Sr2Ba2IrRhO8 (Amm2)

This crystal was derived from SrPbRhO4 (I4mm; itself made from Sr2RhO4 by substitution) by replacing Pb by Ba, then replacing 50% of the Rh by Ir in an ordered pattern.

Method
PBEsol: plane-wave DFT (VASP), gave the structure
SevenNet-0: machine-learned potential, relaxed for itself
SCAN: meta-GGA DFT (VASP), at the PBEsol geometry

Computing times, on virtual CPUs of a shared server
Method | k-points | One run
PBEsol (VASP) | 6×6×6 | 3.6 min on 12 CPUs
SCAN (VASP) | 6×6×6 | 7.1 min on 16 CPUs
HSE06 (VASP) | 3×3×3 | 27 min on 16 CPUs
SevenNet-0 | n/a | under 1 s on 1 CPU
One run is the wall time to compute the 14-atom cell from scratch, at fixed geometry with those k-points, plus any analysis of its bands, orbitals and charges, which differs between methods.

A machine-learned potential finds that this structure, once disturbed, distorts and gains at least 7 meV per atom. The density of states is a broadened average over interpolated bands, and can be 20% or more from the value at the Fermi level itself. PBEsol often misses the gap of magnetic compounds like this one. The spins were started parallel, and another order may lie lower.

Structure
The crystal is orthorhombic (Amm2). Its primitive cell in POSCAR format:
Sr2Ba2IrRhO8
1.0
3.9393 3.9393 0
-3.9392 3.9392 0
-1.9697 -1.9697 6.4775
O Sr Ir Rh Ba
8 2 1 1 2
Direct
0.655 0.5 0.3101
0.1548 0 0.3096
0.8383 0 0.6765
0.3365 0.5 0.673
0.7598 0.2488 0.0184
0.2586 0.7512 0.0184
0.7598 0.7512 0.0184
0.2586 0.2488 0.0184
0.6411 0 0.2822
0.1419 0.5 0.2838
0.9974 0 0.9948
0.4971 0.5 0.9942
0.8502 0.5 0.7005
0.351 0 0.7019

Properties
Property | Method and value
Formation energy (eV/atom) | PBEsol gives −2.027, SevenNet-0 gives −1.954
Spin moment per atom (μB) | PBEsol gives 0.09, SCAN gives 0.15
Volume per atom (Å³) | PBEsol gives 14.36, SevenNet-0 gives 15.10
Density of states within 0.4 eV of E_F (states/eV per atom) | PBEsol gives 0.46, SCAN gives 0.31

It has no band gap in PBEsol, and the states at the Fermi level are mainly Ir d, O p and Rh d.

Stability
At 0 K, SevenNet-0 finds it unstable, with imaginary vibration at the zone centre (down to 120i cm⁻¹).